Relaxed structures: Sr2ZnWO6

In Sr2ZnWO6, one Sr atom in 6 was replaced by K or Sc. All runs used one cell of 30 atoms, in which the atoms and the lattice relaxed.

Sr2ZnWO6 (I4/m), relaxed in r2SCAN:
{"group": "I4/m", "cell": {"a": 5.575, "c": 8.031}, "sites": [["O", "4e", 0, 0, 0.2608], ["O", "8h", 0.1976, 0.2812, 0.5], ["Sr", "4d", 0, 0.5, 0.25], ["W", "2b", 0, 0, 0.5], ["Zn", "2a", 0, 0, 0]]}

Sr2ZnWO6 (I4/m), relaxed in r2SCAN+rVV10:
{"group": "I4/m", "cell": {"a": 5.553, "c": 8.011}, "sites": [["O", "4e", 0, 0, 0.2605], ["O", "8h", 0.1977, 0.2822, 0.5], ["Sr", "4d", 0, 0.5, 0.25], ["W", "2b", 0, 0, 0.5], ["Zn", "2a", 0, 0, 0]]}

Sr2ZnWO6 (I4/m), relaxed in HISS:
{"group": "I4/m", "cell": {"a": 5.552, "c": 7.996}, "sites": [["O", "4e", 0, 0, 0.2622], ["O", "8h", 0.1972, 0.2791, 0.5], ["Sr", "4d", 0, 0.5, 0.25], ["W", "2b", 0, 0, 0.5], ["Zn", "2a", 0, 0, 0]]}

K substituting for Sr in Sr2ZnWO6 (I4/m), 1 in 6, spin-polarized, relaxed in r2SCAN:
{"group": "I-4", "cell": {"a": 5.566, "c": 24.05}, "sites": [["K", "2b", 0, 0, 0.5], ["O", "4f", 0, 0.5, 0.1706], ["O", "4f", 0, 0.5, 0.5047], ["O", "4f", 0, 0.5, 0.6643], ["O", "8g", 0.1974, 0.7825, 0.2503], ["O", "8g", 0.218, 0.7669, 0.9152], ["O", "8g", 0.2242, 0.7591, 0.5866], ["Sr", "2a", 0, 0, 0], ["Sr", "4e", 0, 0, 0.1654], ["Sr", "4e", 0, 0, 0.3352], ["W", "2c", 0, 0.5, 0.25], ["W", "4f", 0, 0.5, 0.5827], ["Zn", "2d", 0, 0.5, 0.75], ["Zn", "4f", 0, 0.5, 0.0823]]}

K substituting for Sr in Sr2ZnWO6 (I4/m), 1 in 6, spin-polarized, relaxed in PBEsol:
{"group": "I-4", "cell": {"a": 5.54, "c": 24.024}, "sites": [["K", "2d", 0, 0.5, 0.75], ["O", "4e", 0, 0, 0.0856], ["O", "4e", 0, 0, 0.2454], ["O", "4e", 0, 0, 0.4204], ["O", "8g", 0.1932, 0.2875, 0.5002], ["O", "8g", 0.2113, 0.2747, 0.1655], ["O", "8g", 0.2175, 0.2665, 0.837], ["Sr", "2c", 0, 0.5, 0.25], ["Sr", "4f", 0, 0.5, 0.0847], ["Sr", "4f", 0, 0.5, 0.5848], ["W", "2b", 0, 0, 0.5], ["W", "4e", 0, 0, 0.1672], ["Zn", "2a", 0, 0, 0], ["Zn", "4e", 0, 0, 0.3323]]}

K substituting for Sr in Sr2ZnWO6 (I4/m), 1 in 6, spin-polarized, relaxed in r2SCAN+rVV10:
{"group": "I-4", "cell": {"a": 5.546, "c": 23.966}, "sites": [["K", "2d", 0, 0.5, 0.75], ["O", "4e", 0, 0, 0.0856], ["O", "4e", 0, 0, 0.2456], ["O", "4e", 0, 0, 0.4204], ["O", "8g", 0.1976, 0.2833, 0.5003], ["O", "8g", 0.2186, 0.2672, 0.1653], ["O", "8g", 0.2247, 0.2596, 0.8365], ["Sr", "2c", 0, 0.5, 0.25], ["Sr", "4f", 0, 0.5, 0.0846], ["Sr", "4f", 0, 0.5, 0.5852], ["W", "2b", 0, 0, 0.5], ["W", "4e", 0, 0, 0.1674], ["Zn", "2a", 0, 0, 0], ["Zn", "4e", 0, 0, 0.3323]]}

Sc substituting for Sr in Sr2ZnWO6 (I4/m), 1 in 6, spin-polarized, relaxed in r2SCAN (doubtful: the cell's symmetry or starting geometry may have kept it from a lower structure):
{"group": "I-4", "cell": {"a": 5.532, "c": 23.968}, "sites": [["O", "4f", 0, 0.5, 0.1688], ["O", "4f", 0, 0.5, 0.5004], ["O", "4f", 0, 0.5, 0.6619], ["O", "8g", 0.168, 0.8117, 0.571], ["O", "8g", 0.1763, 0.7952, 0.915], ["O", "8g", 0.1988, 0.781, 0.2513], ["Sc", "2b", 0, 0, 0.5], ["Sr", "2a", 0, 0, 0], ["Sr", "4e", 0, 0, 0.1695], ["Sr", "4e", 0, 0, 0.3368], ["W", "2c", 0, 0.5, 0.25], ["W", "4f", 0, 0.5, 0.5801], ["Zn", "2d", 0, 0.5, 0.75], ["Zn", "4f", 0, 0.5, 0.0826]]}

Sc substituting for Sr in Sr2ZnWO6 (I4/m), 1 in 6, spin-polarized, relaxed in PBEsol (doubtful: the cell's symmetry or starting geometry may have kept it from a lower structure):
{"group": "I-4", "cell": {"a": 5.511, "c": 23.885}, "sites": [["O", "4e", 0, 0, 0.0881], ["O", "4e", 0, 0, 0.2498], ["O", "4e", 0, 0, 0.4185], ["O", "8g", 0.1663, 0.3132, 0.8207], ["O", "8g", 0.1748, 0.298, 0.1648], ["O", "8g", 0.1951, 0.2858, 0.5016], ["Sc", "2d", 0, 0.5, 0.75], ["Sr", "2c", 0, 0.5, 0.25], ["Sr", "4f", 0, 0.5, 0.0803], ["Sr", "4f", 0, 0.5, 0.587], ["W", "2b", 0, 0, 0.5], ["W", "4e", 0, 0, 0.1699], ["Zn", "2a", 0, 0, 0], ["Zn", "4e", 0, 0, 0.3328]]}

Sc substituting for Sr in Sr2ZnWO6 (I4/m), 1 in 6, spin-polarized, relaxed in r2SCAN+rVV10 (doubtful: the cell's symmetry or starting geometry may have kept it from a lower structure):
{"group": "I-4", "cell": {"a": 5.507, "c": 23.932}, "sites": [["O", "4f", 0, 0.5, 0.1688], ["O", "4f", 0, 0.5, 0.5004], ["O", "4f", 0, 0.5, 0.662], ["O", "8g", 0.1686, 0.8122, 0.5711], ["O", "8g", 0.1769, 0.7961, 0.9149], ["O", "8g", 0.1987, 0.7823, 0.2514], ["Sc", "2b", 0, 0, 0.5], ["Sr", "2a", 0, 0, 0], ["Sr", "4e", 0, 0, 0.1695], ["Sr", "4e", 0, 0, 0.3367], ["W", "2c", 0, 0.5, 0.25], ["W", "4f", 0, 0.5, 0.5802], ["Zn", "2d", 0, 0.5, 0.75], ["Zn", "4f", 0, 0.5, 0.0827]]}

Sc substituting for Sr in Sr2ZnWO6 (I4/m), 1 in 6, spin-polarized, relaxed in HSE06 (doubtful: the cell's symmetry or starting geometry may have kept it from a lower structure):
{"group": "I-4", "cell": {"a": 5.542, "c": 23.911}, "sites": [["O", "4e", 0, 0, 0.0881], ["O", "4e", 0, 0, 0.2495], ["O", "4e", 0, 0, 0.4191], ["O", "8g", 0.1659, 0.3118, 0.8205], ["O", "8g", 0.1737, 0.294, 0.1649], ["O", "8g", 0.1961, 0.2799, 0.5013], ["Sc", "2d", 0, 0.5, 0.75], ["Sr", "2c", 0, 0.5, 0.25], ["Sr", "4f", 0, 0.5, 0.0805], ["Sr", "4f", 0, 0.5, 0.5872], ["W", "2b", 0, 0, 0.5], ["W", "4e", 0, 0, 0.1701], ["Zn", "2a", 0, 0, 0], ["Zn", "4e", 0, 0, 0.3325]]}

Sc substituting for Sr in Sr2ZnWO6 (I4/m), 1 in 6, spin-polarized, relaxed in HISS (doubtful: the cell's symmetry or starting geometry may have kept it from a lower structure):
{"group": "I-4", "cell": {"a": 5.516, "c": 23.826}, "sites": [["O", "4f", 0, 0.5, 0.1692], ["O", "4f", 0, 0.5, 0.5005], ["O", "4f", 0, 0.5, 0.6619], ["O", "8g", 0.1662, 0.8118, 0.5706], ["O", "8g", 0.1743, 0.7934, 0.915], ["O", "8g", 0.1976, 0.7782, 0.2513], ["Sc", "2b", 0, 0, 0.5], ["Sr", "2a", 0, 0, 0], ["Sr", "4e", 0, 0, 0.1694], ["Sr", "4e", 0, 0, 0.337], ["W", "2c", 0, 0.5, 0.25], ["W", "4f", 0, 0.5, 0.5799], ["Zn", "2d", 0, 0.5, 0.75], ["Zn", "4f", 0, 0.5, 0.0825]]}
